Relaxed structures from a DFT study of Rh on Ge's site in Ge (Fd-3m)

They can include metastable forms and reference structures, such as a clean host or a free molecule. Learned potentials proposed many of the starting structures, and made any amorphous part.

A periodic cell (Ge127Rh, charge +1), relaxed in r2SCAN:
128
Lattice="11.353 -11.353 0 11.353 0 11.353 0 -11.353 11.353" pbc="T T T"
Ge 10.676 -9.26 2.096
Ge 7.807 -6.388 2.142
Ge 4.967 -3.548 2.142
Ge 2.097 -0.677 2.094
Ge 12.051 -13.478 3.542
Ge 9.224 -10.652 3.543
Ge 6.376 -7.808 3.543
Ge 3.545 -4.977 3.543
Ge 10.644 -12.06 4.966
Ge 7.801 -9.209 4.968
Ge 13.48 -9.223 4.965
Ge 4.968 -6.386 4.973
Ge 10.631 -6.383 4.967
Ge 2.144 -3.552 4.968
Ge 7.809 -3.547 4.972
Ge 4.972 -0.725 4.967
Ge 12.05 -16.321 6.384
Ge 9.221 -13.483 6.378
Ge 14.899 -13.48 6.391
Ge 6.383 -10.653 6.384
Ge 12.063 -10.642 6.38
Ge 3.54 -7.813 6.38
Ge 9.226 -7.805 6.39
Ge 6.387 -4.965 6.385
Ge 10.642 -14.896 7.803
Ge 7.808 -12.062 7.802
Ge 13.48 -12.058 7.803
Ge 4.965 -9.213 7.806
Ge 10.648 -9.227 7.802
Ge 16.319 -9.222 7.802
Ge 2.14 -6.389 7.807
Ge 7.803 -6.383 7.805
Ge 13.483 -6.388 7.801
Ge 4.97 -3.551 7.807
Ge 10.633 -3.545 7.808
Ge 7.809 -0.721 7.808
Ge 12.049 -19.165 9.232
Ge 9.219 -16.316 9.216
Ge 14.895 -16.315 9.229
Ge 6.386 -13.484 9.215
Ge 12.061 -13.476 9.219
Ge 17.734 -13.476 9.229
Ge 3.542 -10.657 9.229
Ge 9.229 -10.645 9.217
Ge 14.899 -10.639 9.218
Ge 6.391 -7.81 9.227
Ge 12.066 -7.808 9.217
Ge 9.23 -4.971 9.227
Ge 10.641 -17.733 10.642
Ge 7.806 -14.898 10.641
Ge 13.475 -14.894 10.642
Ge 4.974 -12.064 10.642
Ge 10.646 -12.059 10.641
Ge 16.314 -12.055 10.642
Ge 7.813 -9.231 10.641
Ge 13.481 -9.226 10.64
Ge 19.154 -9.221 10.642
Ge 4.964 -6.39 10.631
Ge 10.651 -6.393 10.641
Ge 16.319 -6.386 10.641
Ge 13.483 -3.553 10.64
Ge 7.809 -3.545 10.631
Ge 2.089 -9.268 10.687
Ge 10.686 -0.67 10.687
Ge 3.543 -13.477 12.047
Rh 12.064 -21.998 12.071
Ge 9.231 -19.163 12.051
Ge 14.894 -19.163 12.078
Ge 6.386 -16.319 12.054
Ge 12.061 -16.316 12.06
Ge 17.738 -16.32 12.066
Ge 9.226 -13.479 12.056
Ge 14.899 -13.478 12.056
Ge 20.583 -13.476 12.077
Ge 6.39 -10.643 12.06
Ge 12.064 -10.642 12.059
Ge 17.737 -10.641 12.059
Ge 9.227 -7.807 12.056
Ge 14.9 -7.806 12.055
Ge 12.065 -4.971 12.058
Ge 13.48 -17.733 13.483
Ge 10.647 -14.893 13.477
Ge 16.318 -14.897 13.475
Ge 7.813 -12.059 13.476
Ge 13.483 -12.061 13.476
Ge 19.153 -12.06 13.48
Ge 4.974 -9.225 13.481
Ge 10.646 -9.225 13.476
Ge 16.314 -9.226 13.475
Ge 7.809 -6.389 13.473
Ge 13.48 -6.393 13.475
Ge 10.646 -3.555 13.479
Ge 14.899 -21.984 14.895
Ge 12.07 -19.16 14.894
Ge 17.74 -19.151 14.897
Ge 9.229 -16.311 14.895
Ge 14.905 -16.316 14.897
Ge 20.572 -16.32 14.896
Ge 6.397 -13.479 14.895
Ge 12.066 -13.478 14.895
Ge 17.739 -13.484 14.896
Ge 9.228 -10.64 14.895
Ge 14.9 -10.644 14.896
Ge 12.061 -7.807 14.896
Ge 16.32 -17.737 16.314
Ge 13.482 -14.9 16.314
Ge 19.159 -14.9 16.313
Ge 10.651 -12.057 16.312
Ge 16.32 -12.064 16.313
Ge 7.808 -9.223 16.312
Ge 13.476 -9.231 16.312
Ge 10.642 -6.388 16.312
Ge 17.742 -21.985 17.736
Ge 14.904 -19.155 17.731
Ge 20.572 -19.154 17.733
Ge 12.071 -16.316 17.738
Ge 17.739 -16.318 17.73
Ge 9.234 -13.473 17.734
Ge 14.904 -13.485 17.733
Ge 12.063 -10.643 17.74
Ge 19.157 -17.737 19.152
Ge 16.321 -14.902 19.152
Ge 13.485 -12.066 19.154
Ge 10.641 -9.221 19.153
Ge 20.585 -21.982 20.584
Ge 17.738 -19.153 20.57
Ge 14.904 -16.321 20.569
Ge 12.074 -13.474 20.582

A periodic cell (Ge127Rh, charge -2, atomic moments summing to 0.6 μB), relaxed in r2SCAN:
128
Lattice="11.353 -11.353 0 11.353 0 11.353 0 -11.353 11.353" pbc="T T T"
Ge 10.707 -9.288 2.031
Ge 7.807 -6.388 2.122
Ge 4.968 -3.548 2.126
Ge 2.073 -0.651 2.062
Ge 12.1 -13.464 3.529
Ge 9.254 -10.617 3.515
Ge 6.394 -7.804 3.549
Ge 3.552 -4.962 3.552
Ge 10.65 -12.062 4.938
Ge 13.483 -9.23 4.939
Ge 7.815 -9.233 4.96
Ge 4.967 -6.392 4.965
Ge 10.654 -6.394 4.96
Ge 2.123 -3.547 4.965
Ge 7.812 -3.548 4.967
Ge 4.967 -0.703 4.965
Ge 12.07 -16.317 6.388
Ge 9.233 -13.469 6.378
Ge 14.906 -13.486 6.379
Ge 6.386 -10.632 6.388
Ge 12.063 -10.643 6.369
Ge 3.549 -7.802 6.393
Ge 9.224 -7.803 6.377
Ge 6.386 -4.967 6.382
Ge 10.644 -14.9 7.8
Ge 7.805 -12.06 7.802
Ge 13.484 -12.064 7.796
Ge 4.96 -9.23 7.816
Ge 10.646 -9.226 7.797
Ge 16.319 -9.225 7.798
Ge 2.121 -6.388 7.809
Ge 7.808 -6.387 7.802
Ge 13.481 -6.381 7.802
Ge 4.968 -3.55 7.807
Ge 10.651 -3.539 7.815
Ge 7.807 -0.701 7.808
Ge 12.085 -19.173 9.244
Ge 9.23 -16.318 9.227
Ge 14.902 -16.326 9.224
Ge 6.381 -13.472 9.23
Ge 12.067 -13.482 9.221
Ge 17.744 -13.482 9.222
Ge 9.224 -10.638 9.224
Ge 14.903 -10.647 9.22
Ge 6.382 -7.801 9.222
Ge 12.058 -7.801 9.221
Ge 9.221 -4.96 9.222
Ge 3.519 -10.617 9.256
Ge 10.642 -17.754 10.64
Ge 7.803 -14.902 10.643
Ge 13.481 -14.907 10.648
Ge 4.947 -12.062 10.647
Ge 10.646 -12.065 10.644
Ge 16.326 -12.063 10.648
Ge 7.8 -9.224 10.647
Ge 13.486 -9.222 10.639
Ge 19.173 -9.222 10.639
Ge 10.646 -6.378 10.646
Ge 16.321 -6.381 10.642
Ge 7.812 -3.542 10.65
Ge 13.482 -3.524 10.649
Ge 2.039 -9.29 10.719
Ge 4.963 -6.394 10.651
Ge 10.708 -0.619 10.72
Ge 14.872 -19.182 12.041
Ge 20.602 -13.455 12.042
Rh 12.067 -22.002 12.066
Ge 9.236 -19.17 12.077
Ge 6.386 -16.32 12.068
Ge 12.062 -16.334 12.064
Ge 17.737 -16.316 12.056
Ge 3.538 -13.469 12.091
Ge 9.223 -13.483 12.065
Ge 14.901 -13.482 12.065
Ge 6.373 -10.642 12.064
Ge 12.062 -10.638 12.063
Ge 17.753 -10.643 12.062
Ge 9.224 -7.801 12.063
Ge 14.901 -7.8 12.064
Ge 12.062 -4.951 12.064
Ge 13.483 -17.759 13.485
Ge 10.646 -14.908 13.481
Ge 16.325 -14.902 13.487
Ge 7.799 -12.063 13.482
Ge 13.481 -12.061 13.487
Ge 19.179 -12.063 13.483
Ge 4.943 -9.226 13.482
Ge 10.643 -9.222 13.491
Ge 16.327 -9.225 13.48
Ge 7.801 -6.38 13.483
Ge 13.482 -6.379 13.483
Ge 10.648 -3.522 13.484
Ge 14.886 -22.031 14.883
Ge 12.037 -19.188 14.868
Ge 17.73 -19.162 14.894
Ge 9.224 -16.327 14.901
Ge 14.897 -16.325 14.899
Ge 20.582 -16.309 14.895
Ge 6.383 -13.486 14.906
Ge 12.058 -13.484 14.905
Ge 17.745 -13.473 14.9
Ge 9.218 -10.645 14.905
Ge 14.904 -10.639 14.904
Ge 12.065 -7.798 14.907
Ge 16.319 -17.742 16.324
Ge 13.484 -14.902 16.326
Ge 19.162 -14.897 16.323
Ge 10.646 -12.06 16.329
Ge 16.323 -12.062 16.329
Ge 7.803 -9.219 16.324
Ge 13.481 -9.226 16.329
Ge 10.642 -6.378 16.325
Ge 17.74 -22.001 17.738
Ge 14.889 -19.164 17.732
Ge 20.582 -19.158 17.744
Ge 12.055 -16.316 17.739
Ge 17.739 -16.319 17.742
Ge 9.222 -13.481 17.746
Ge 14.896 -13.475 17.75
Ge 12.061 -10.641 17.756
Ge 19.159 -17.74 19.163
Ge 16.321 -14.899 19.163
Ge 13.481 -12.061 19.183
Ge 10.641 -9.221 19.179
Ge 20.592 -22.019 20.596
Ge 17.736 -19.163 20.579
Ge 14.892 -16.311 20.583
Ge 12.037 -13.451 20.61

A periodic cell (Ge127Rh, atomic moments summing to 0.6 μB), relaxed in r2SCAN:
128
Lattice="11.353 -11.353 0 11.353 0 11.353 0 -11.353 11.353" pbc="T T T"
Ge 10.697 -9.276 2.085
Ge 7.811 -6.389 2.123
Ge 4.962 -3.54 2.121
Ge 2.067 -0.649 2.062
Ge 12.057 -13.466 3.526
Ge 9.233 -10.645 3.533
Ge 6.389 -7.803 3.542
Ge 3.549 -4.963 3.541
Ge 10.64 -12.064 4.96
Ge 7.81 -9.221 4.96
Ge 13.485 -9.221 4.961
Ge 4.966 -6.386 4.963
Ge 10.643 -6.39 4.959
Ge 2.13 -3.539 4.954
Ge 7.805 -3.546 4.962
Ge 4.958 -0.709 4.956
Ge 12.061 -16.318 6.378
Ge 9.223 -13.484 6.381
Ge 14.902 -13.483 6.378
Ge 6.387 -10.646 6.378
Ge 12.062 -10.643 6.375
Ge 3.547 -7.806 6.386
Ge 9.223 -7.801 6.379
Ge 6.386 -4.966 6.378
Ge 10.646 -14.902 7.8
Ge 7.807 -12.061 7.799
Ge 13.482 -12.061 7.795
Ge 4.97 -9.222 7.803
Ge 10.645 -9.225 7.795
Ge 16.322 -9.227 7.8
Ge 2.132 -6.385 7.806
Ge 7.803 -6.385 7.802
Ge 13.479 -6.386 7.799
Ge 4.969 -3.549 7.8
Ge 10.642 -3.548 7.804
Ge 7.808 -0.712 7.805
Ge 12.066 -19.173 9.236
Ge 9.229 -16.32 9.223
Ge 14.901 -16.318 9.222
Ge 6.39 -13.479 9.222
Ge 12.064 -13.479 9.214
Ge 17.739 -13.48 9.22
Ge 3.541 -10.641 9.231
Ge 9.227 -10.641 9.215
Ge 14.9 -10.644 9.215
Ge 6.386 -7.806 9.222
Ge 12.06 -7.806 9.216
Ge 9.226 -4.968 9.218
Ge 10.647 -17.744 10.642
Ge 7.811 -14.899 10.641
Ge 13.48 -14.898 10.639
Ge 4.966 -12.062 10.639
Ge 10.646 -12.062 10.635
Ge 16.319 -12.061 10.638
Ge 7.81 -9.226 10.639
Ge 13.482 -9.225 10.635
Ge 19.161 -9.226 10.641
Ge 4.968 -6.386 10.637
Ge 10.647 -6.387 10.639
Ge 16.318 -6.389 10.64
Ge 7.809 -3.547 10.634
Ge 13.481 -3.546 10.637
Ge 2.095 -9.271 10.687
Ge 10.693 -0.674 10.688
Rh 12.053 -21.984 12.047
Ge 9.24 -19.174 12.06
Ge 14.892 -19.166 12.063
Ge 6.386 -16.319 12.052
Ge 12.066 -16.321 12.057
Ge 17.74 -16.316 12.068
Ge 3.532 -13.465 12.054
Ge 9.228 -13.477 12.06
Ge 14.897 -13.477 12.057
Ge 20.585 -13.471 12.064
Ge 6.385 -10.639 12.056
Ge 12.063 -10.641 12.055
Ge 17.739 -10.644 12.057
Ge 9.228 -7.807 12.057
Ge 14.898 -7.807 12.059
Ge 12.06 -4.964 12.058
Ge 13.485 -17.739 13.482
Ge 10.648 -14.901 13.478
Ge 16.316 -14.897 13.478
Ge 7.805 -12.059 13.477
Ge 13.481 -12.059 13.48
Ge 19.157 -12.063 13.482
Ge 4.969 -9.221 13.481
Ge 10.647 -9.225 13.481
Ge 16.321 -9.225 13.479
Ge 7.808 -6.39 13.478
Ge 13.48 -6.385 13.479
Ge 10.639 -3.549 13.481
Ge 14.885 -21.991 14.878
Ge 12.066 -19.167 14.886
Ge 17.742 -19.156 14.901
Ge 9.225 -16.32 14.896
Ge 14.902 -16.317 14.9
Ge 20.574 -16.323 14.9
Ge 6.383 -13.478 14.894
Ge 12.062 -13.478 14.899
Ge 17.736 -13.483 14.898
Ge 9.227 -10.644 14.899
Ge 14.899 -10.641 14.9
Ge 12.064 -7.805 14.901
Ge 16.322 -17.737 16.318
Ge 13.482 -14.9 16.318
Ge 19.156 -14.902 16.317
Ge 10.649 -12.059 16.323
Ge 16.32 -12.062 16.318
Ge 7.809 -9.224 16.318
Ge 13.481 -9.226 16.323
Ge 10.643 -6.387 16.319
Ge 17.74 -21.994 17.731
Ge 14.904 -19.156 17.736
Ge 20.576 -19.156 17.74
Ge 12.063 -16.319 17.732
Ge 17.74 -16.318 17.74
Ge 9.226 -13.48 17.737
Ge 14.903 -13.482 17.738
Ge 12.064 -10.642 17.748
Ge 19.16 -17.738 19.161
Ge 16.322 -14.899 19.161
Ge 13.487 -12.065 19.162
Ge 10.642 -9.222 19.162
Ge 20.593 -21.999 20.59
Ge 17.74 -19.16 20.574
Ge 14.9 -16.32 20.572
Ge 12.063 -13.472 20.582

A periodic cell (Ge53Rh, charge +1), relaxed in HSE06:
54
Lattice="8.5147 -8.5147 0 8.5147 0 8.5147 0 -8.5147 8.5147" pbc="T T T"
Ge 7.801 -6.379 2.111
Ge 2.137 -0.714 2.111
Ge 4.967 -3.548 2.161
Ge 9.207 -10.649 3.541
Ge 6.379 -7.818 3.541
Ge 3.538 -4.976 3.551
Ge 7.809 -9.218 4.959
Ge 4.952 -6.376 4.982
Ge 10.643 -6.389 4.96
Ge 2.141 -3.563 4.984
Ge 7.791 -3.535 4.981
Ge 4.98 -0.721 4.981
Ge 9.189 -13.492 6.395
Ge 6.388 -10.639 6.364
Ge 12.058 -10.636 6.391
Ge 3.534 -7.834 6.395
Ge 9.225 -7.802 6.381
Ge 6.391 -4.974 6.39
Ge 7.803 -12.04 7.795
Ge 4.987 -9.225 7.794
Ge 10.639 -9.217 7.797
Ge 7.812 -6.389 7.798
Ge 13.464 -6.382 7.796
Ge 10.648 -3.567 7.796
Ge 4.966 -3.548 7.783
Ge 2.059 -6.454 7.863
Ge 7.87 -0.646 7.853
Ge 6.374 -13.464 9.184
Ge 12.052 -13.491 9.21
Ge 3.565 -10.656 9.183
Ge 9.226 -10.634 9.224
Ge 14.912 -10.633 9.21
Ge 6.394 -7.804 9.224
Ge 12.058 -7.804 9.225
Ge 9.225 -4.971 9.225
Rh 9.221 -16.324 9.305
Ge 10.649 -12.055 10.622
Ge 7.811 -9.219 10.637
Ge 13.48 -9.227 10.623
Ge 4.972 -6.381 10.622
Ge 10.639 -6.39 10.636
Ge 7.802 -3.551 10.624
Ge 14.894 -13.472 12.05
Ge 12.072 -10.648 12.049
Ge 12.074 -16.301 12.054
Ge 9.249 -13.472 12.054
Ge 6.396 -10.633 12.064
Ge 9.225 -7.803 12.062
Ge 13.482 -12.061 13.468
Ge 10.65 -9.227 13.458
Ge 7.8 -6.38 13.458
Ge 14.913 -16.286 14.905
Ge 12.064 -13.481 14.88
Ge 9.263 -10.633 14.903

A periodic cell (Ge53Rh, net moment 1 μB), relaxed in HSE06:
54
Lattice="8.5147 -8.5147 0 8.5147 0 8.5147 0 -8.5147 8.5147" pbc="T T T"
Ge 7.849 -6.444 2.056
Ge 4.968 -3.547 2.14
Ge 2.073 -0.662 2.055
Ge 9.222 -10.634 3.519
Ge 6.392 -7.802 3.521
Ge 3.543 -4.969 3.549
Ge 7.807 -9.221 4.941
Ge 10.643 -6.388 4.944
Ge 4.965 -6.382 4.963
Ge 2.131 -3.551 4.966
Ge 7.802 -3.543 4.969
Ge 4.968 -0.714 4.968
Ge 9.236 -13.488 6.412
Ge 6.396 -10.635 6.37
Ge 12.06 -10.642 6.384
Ge 3.547 -7.789 6.408
Ge 9.225 -7.804 6.374
Ge 6.387 -4.969 6.383
Ge 7.813 -12.048 7.793
Ge 4.984 -9.218 7.79
Ge 10.641 -9.221 7.794
Ge 7.808 -6.388 7.793
Ge 13.463 -6.386 7.792
Ge 10.642 -3.564 7.795
Ge 4.967 -3.548 7.788
Ge 2.14 -6.386 7.906
Ge 7.797 -0.707 7.925
Rh 9.226 -16.317 9.171
Ge 6.388 -13.483 9.185
Ge 12.092 -13.452 9.22
Ge 14.869 -10.674 9.226
Ge 3.548 -10.639 9.185
Ge 9.228 -10.635 9.23
Ge 6.393 -7.801 9.229
Ge 12.056 -7.807 9.228
Ge 9.222 -4.973 9.228
Ge 10.655 -12.053 10.635
Ge 7.812 -9.216 10.645
Ge 13.473 -9.232 10.638
Ge 4.976 -6.375 10.635
Ge 10.636 -6.393 10.644
Ge 7.796 -3.557 10.637
Ge 12.054 -16.316 12.03
Ge 9.232 -13.493 12.029
Ge 14.906 -13.485 12.077
Ge 6.392 -10.638 12.065
Ge 12.058 -10.637 12.076
Ge 9.225 -7.805 12.085
Ge 13.484 -12.059 13.476
Ge 10.646 -9.217 13.504
Ge 7.81 -6.387 13.504
Ge 14.908 -16.321 14.926
Ge 12.058 -13.484 14.88
Ge 9.226 -10.63 14.931

A periodic cell (Ge53Rh, charge -1), relaxed in HSE06:
54
Lattice="8.5147 -8.5147 0 8.5147 0 8.5147 0 -8.5147 8.5147" pbc="T T T"
Ge 7.944 -6.539 1.941
Ge 1.983 -0.562 1.94
Ge 4.969 -3.545 2.096
Ge 9.252 -10.593 3.473
Ge 6.43 -7.774 3.475
Ge 3.557 -4.956 3.543
Ge 7.804 -9.223 4.909
Ge 4.987 -6.394 4.932
Ge 10.645 -6.385 4.918
Ge 7.82 -3.553 4.948
Ge 2.116 -3.535 4.936
Ge 4.954 -0.699 4.943
Ge 9.306 -13.494 6.448
Ge 6.41 -10.623 6.377
Ge 12.053 -10.64 6.367
Ge 9.223 -7.806 6.353
Ge 3.552 -7.721 6.439
Ge 6.393 -4.973 6.367
Ge 7.831 -12.054 7.783
Ge 4.981 -9.202 7.78
Ge 10.637 -9.218 7.789
Ge 7.812 -6.392 7.788
Ge 13.468 -6.398 7.787
Ge 4.958 -3.557 7.759
Ge 10.627 -3.556 7.791
Ge 2.238 -6.302 8.005
Ge 7.69 -0.799 8.046
Rh 9.22 -16.321 8.921
Ge 6.423 -13.513 9.179
Ge 3.518 -10.604 9.179
Ge 9.231 -10.634 9.24
Ge 6.395 -7.798 9.239
Ge 12.056 -7.812 9.239
Ge 9.216 -4.973 9.24
Ge 12.16 -13.384 9.272
Ge 14.785 -10.759 9.275
Ge 10.657 -12.041 10.667
Ge 7.819 -9.21 10.66
Ge 13.461 -9.24 10.669
Ge 4.988 -6.372 10.666
Ge 10.633 -6.397 10.658
Ge 7.79 -3.567 10.67
Ge 12.017 -16.343 11.992
Ge 9.203 -13.53 11.991
Ge 14.925 -13.508 12.129
Ge 6.381 -10.65 12.06
Ge 12.037 -10.618 12.129
Ge 9.227 -7.802 12.124
Ge 13.485 -12.06 13.498
Ge 10.634 -9.202 13.576
Ge 7.823 -6.4 13.576
Ge 12.045 -13.494 14.891
Ge 14.908 -16.385 14.968
Ge 9.162 -10.618 14.977

A periodic cell (Ge53Rh, charge -2, net moment 1 μB), relaxed in HSE06:
54
Lattice="8.5147 -8.5147 0 8.5147 0 8.5147 0 -8.5147 8.5147" pbc="T T T"
Ge 7.962 -6.584 2.008
Ge 1.946 -0.533 2.008
Ge 4.956 -3.558 2.086
Ge 9.252 -10.597 3.507
Ge 6.421 -7.779 3.514
Ge 3.551 -4.96 3.558
Ge 7.788 -9.241 4.937
Ge 4.972 -6.405 4.945
Ge 10.645 -6.385 4.945
Ge 7.81 -3.567 4.949
Ge 2.104 -3.544 4.946
Ge 4.945 -0.71 4.946
Ge 9.303 -13.493 6.439
Ge 12.056 -10.66 6.383
Ge 6.39 -10.644 6.403
Ge 9.214 -7.814 6.374
Ge 3.548 -7.73 6.431
Ge 6.371 -4.971 6.384
Ge 7.819 -12.081 7.799
Ge 4.955 -9.214 7.796
Ge 10.633 -9.234 7.804
Ge 7.797 -6.394 7.805
Ge 13.475 -6.412 7.799
Ge 4.954 -3.561 7.805
Ge 10.613 -3.546 7.803
Ge 2.183 -6.354 7.946
Ge 7.732 -0.755 7.973
Rh 9.217 -16.325 8.992
Ge 6.441 -13.556 9.221
Ge 12.109 -13.439 9.241
Ge 14.83 -10.711 9.243
Ge 3.476 -10.584 9.221
Ge 9.224 -10.657 9.254
Ge 6.374 -7.805 9.253
Ge 12.057 -7.823 9.253
Ge 9.205 -4.97 9.254
Ge 10.649 -12.08 10.674
Ge 7.804 -9.225 10.667
Ge 13.479 -9.248 10.675
Ge 4.954 -6.38 10.675
Ge 10.627 -6.402 10.667
Ge 7.782 -3.545 10.675
Ge 12.007 -16.358 12.029
Ge 9.184 -13.547 12.023
Ge 14.917 -13.511 12.116
Ge 6.364 -10.668 12.069
Ge 12.029 -10.63 12.116
Ge 9.215 -7.813 12.129
Ge 13.474 -12.07 13.497
Ge 10.626 -9.221 13.576
Ge 7.807 -6.403 13.577
Ge 14.886 -16.406 14.95
Ge 12.044 -13.494 14.921
Ge 9.134 -10.643 14.96

A periodic cell (Ge53Rh, charge -3), relaxed in HSE06:
54
Lattice="8.5147 -8.5147 0 8.5147 0 8.5147 0 -8.5147 8.5147" pbc="T T T"
Ge 7.986 -6.618 2.109
Ge 4.954 -3.561 2.066
Ge 1.935 -0.494 2.118
Ge 9.254 -10.6 3.546
Ge 6.409 -7.784 3.557
Ge 3.553 -4.955 3.563
Ge 7.805 -3.565 4.948
Ge 4.954 -0.72 4.95
Ge 7.779 -9.251 4.968
Ge 4.959 -6.401 4.957
Ge 10.657 -6.371 4.973
Ge 2.105 -3.552 4.956
Ge 9.298 -13.503 6.414
Ge 6.374 -10.661 6.423
Ge 12.073 -10.677 6.396
Ge 9.216 -7.812 6.391
Ge 3.539 -7.74 6.402
Ge 6.354 -4.953 6.395
Ge 7.813 -12.111 7.803
Ge 4.928 -9.218 7.8
Ge 10.642 -9.243 7.809
Ge 7.787 -6.383 7.809
Ge 13.501 -6.409 7.797
Ge 10.615 -3.515 7.803
Ge 2.087 -6.456 7.884
Ge 4.958 -3.555 7.855
Ge 7.823 -0.656 7.875
Rh 9.216 -16.335 9.121
Ge 12.039 -13.512 9.169
Ge 9.222 -10.675 9.248
Ge 14.91 -10.624 9.168
Ge 6.36 -7.807 9.248
Ge 12.071 -7.82 9.248
Ge 9.208 -4.951 9.249
Ge 6.472 -13.595 9.265
Ge 3.441 -10.55 9.267
Ge 10.646 -12.122 10.652
Ge 7.796 -9.236 10.655
Ge 13.516 -9.244 10.653
Ge 4.919 -6.379 10.654
Ge 10.634 -6.392 10.656
Ge 7.788 -3.498 10.65
Ge 12.027 -16.35 12.077
Ge 9.184 -13.542 12.06
Ge 14.913 -13.495 12.065
Ge 6.358 -10.677 12.068
Ge 12.039 -10.641 12.065
Ge 9.215 -7.813 12.104
Ge 13.474 -12.07 13.475
Ge 10.635 -9.238 13.533
Ge 7.795 -6.389 13.534
Ge 14.882 -16.402 14.908
Ge 12.059 -13.475 14.941
Ge 9.131 -10.645 14.922

A periodic cell (Ge53Rh, charge +1), relaxed in DD-RSH-CAM:
54
Lattice="8.5147 -8.5147 0 8.5147 0 8.5147 0 -8.5147 8.5147" pbc="T T T"
Ge 7.801 -6.376 2.108
Ge 2.138 -0.715 2.109
Ge 4.967 -3.548 2.16
Ge 9.205 -10.649 3.539
Ge 6.379 -7.816 3.538
Ge 3.536 -4.979 3.554
Ge 7.809 -9.216 4.955
Ge 4.951 -6.381 4.985
Ge 10.642 -6.39 4.959
Ge 2.136 -3.565 4.986
Ge 7.796 -3.533 4.983
Ge 4.981 -0.716 4.983
Ge 9.191 -13.504 6.405
Ge 6.388 -10.637 6.364
Ge 12.057 -10.636 6.393
Ge 3.521 -7.831 6.406
Ge 9.225 -7.804 6.382
Ge 6.391 -4.973 6.394
Ge 7.806 -12.038 7.79
Ge 4.988 -9.22 7.789
Ge 10.639 -9.218 7.799
Ge 7.811 -6.39 7.799
Ge 13.462 -6.387 7.792
Ge 10.644 -3.57 7.792
Ge 4.966 -3.548 7.788
Ge 2.042 -6.47 7.875
Ge 7.883 -0.633 7.861
Ge 6.375 -13.466 9.175
Ge 12.042 -13.5 9.197
Ge 3.563 -10.655 9.175
Ge 9.229 -10.639 9.226
Ge 14.92 -10.626 9.199
Ge 6.389 -7.8 9.226
Ge 12.061 -7.808 9.227
Ge 9.222 -4.969 9.227
Rh 9.218 -16.328 9.324
Ge 10.657 -12.059 10.618
Ge 7.811 -9.217 10.631
Ge 13.487 -9.231 10.619
Ge 4.966 -6.373 10.618
Ge 10.639 -6.391 10.632
Ge 7.797 -3.546 10.619
Ge 14.894 -13.472 12.049
Ge 12.074 -10.646 12.049
Ge 12.073 -16.299 12.052
Ge 9.252 -13.472 12.051
Ge 6.399 -10.63 12.066
Ge 9.225 -7.804 12.062
Ge 13.483 -12.061 13.466
Ge 10.652 -9.225 13.456
Ge 7.801 -6.379 13.456
Ge 14.924 -16.287 14.913
Ge 12.065 -13.482 14.881
Ge 9.263 -10.622 14.912

A periodic cell (Ge53Rh, net moment 1 μB), relaxed in DD-RSH-CAM:
54
Lattice="8.5147 -8.5147 0 8.5147 0 8.5147 0 -8.5147 8.5147" pbc="T T T"
Ge 7.851 -6.449 2.049
Ge 2.069 -0.66 2.048
Ge 4.967 -3.547 2.133
Ge 9.224 -10.63 3.516
Ge 6.395 -7.8 3.518
Ge 3.544 -4.969 3.551
Ge 7.805 -9.222 4.936
Ge 10.644 -6.387 4.941
Ge 4.967 -6.387 4.963
Ge 2.126 -3.55 4.965
Ge 7.808 -3.544 4.969
Ge 4.968 -0.707 4.966
Ge 9.248 -13.498 6.421
Ge 6.394 -10.635 6.37
Ge 12.057 -10.639 6.384
Ge 3.537 -7.777 6.417
Ge 9.223 -7.806 6.369
Ge 6.39 -4.972 6.384
Ge 7.817 -12.048 7.785
Ge 4.982 -9.212 7.784
Ge 10.638 -9.218 7.795
Ge 7.811 -6.392 7.794
Ge 13.466 -6.391 7.788
Ge 10.637 -3.563 7.79
Ge 4.965 -3.549 7.782
Ge 2.133 -6.392 7.92
Ge 7.801 -0.705 7.939
Rh 9.224 -16.319 9.178
Ge 6.395 -13.487 9.179
Ge 12.09 -13.454 9.215
Ge 14.867 -10.676 9.223
Ge 3.543 -10.634 9.179
Ge 9.229 -10.64 9.232
Ge 6.389 -7.8 9.231
Ge 12.06 -7.809 9.231
Ge 9.219 -4.969 9.232
Ge 10.66 -12.056 10.635
Ge 7.814 -9.216 10.642
Ge 13.478 -9.235 10.638
Ge 4.972 -6.371 10.634
Ge 10.637 -6.392 10.642
Ge 7.793 -3.552 10.639
Ge 12.049 -16.318 12.025
Ge 9.23 -13.498 12.024
Ge 14.91 -13.49 12.079
Ge 6.391 -10.639 12.066
Ge 12.056 -10.633 12.08
Ge 9.225 -7.803 12.087
Ge 13.484 -12.061 13.473
Ge 10.645 -9.212 13.508
Ge 7.814 -6.387 13.509
Ge 14.92 -16.331 14.935
Ge 12.058 -13.486 14.883
Ge 9.218 -10.618 14.939
